Relaxed structures: GaAlAsSb

Biaxial strain was applied to GaAlAsSb in the (0001) plane. Positive strain is tensile. Indices refer to the conventional cell of the ordered crystal (P3m1). The atoms and the rest of the lattice relaxed, so that the only stress is the imposed one.

GaAlAsSb (P3m1), relaxed in PBE (VASP):
{"group": "P3m1", "cell": {"a": 4.233, "c": 6.966}, "sites": [["Al", "1a", 0, 0, 0.516], ["As", "1a", 0, 0, 0.8743], ["Ga", "1c", "2/3", "1/3", 0.9869], ["Sb", "1c", "2/3", "1/3", 0.3731]]}

GaAlAsSb (P3m1), -0.5% biaxial strain in the (0001) plane, relaxed in PBE (VASP):
{"group": "P3m1", "cell": {"a": 4.211, "c": 6.98}, "sites": [["Al", "1a", 0, 0, 0.5166], ["As", "1a", 0, 0, 0.874], ["Ga", "1c", "2/3", "1/3", 0.9872], ["Sb", "1c", "2/3", "1/3", 0.3724]]}

GaAlAsSb (P3m1), -1% biaxial strain in the (0001) plane, relaxed in PBE (VASP):
{"group": "P3m1", "cell": {"a": 4.19, "c": 6.994}, "sites": [["Al", "1a", 0, 0, 0.5172], ["As", "1a", 0, 0, 0.8738], ["Ga", "1c", "2/3", "1/3", 0.9875], ["Sb", "1c", "2/3", "1/3", 0.3717]]}

GaAlAsSb (P3m1), -1.5% biaxial strain in the (0001) plane, relaxed in PBE (VASP):
{"group": "P3m1", "cell": {"a": 4.169, "c": 7.009}, "sites": [["Al", "1a", 0, 0, 0.5179], ["As", "1a", 0, 0, 0.8735], ["Ga", "1c", "2/3", "1/3", 0.9879], ["Sb", "1c", "2/3", "1/3", 0.371]]}

GaAlAsSb (P3m1), -1.5% biaxial strain in the (0001) plane, other dimensions held, relaxed in PBE (VASP):
{"group": "P3m1", "cell": {"a": 4.169, "c": 6.966}, "sites": [["Al", "1a", 0, 0, 0.5175], ["As", "1a", 0, 0, 0.874], ["Ga", "1c", "2/3", "1/3", 0.9875], ["Sb", "1c", "2/3", "1/3", 0.3712]]}
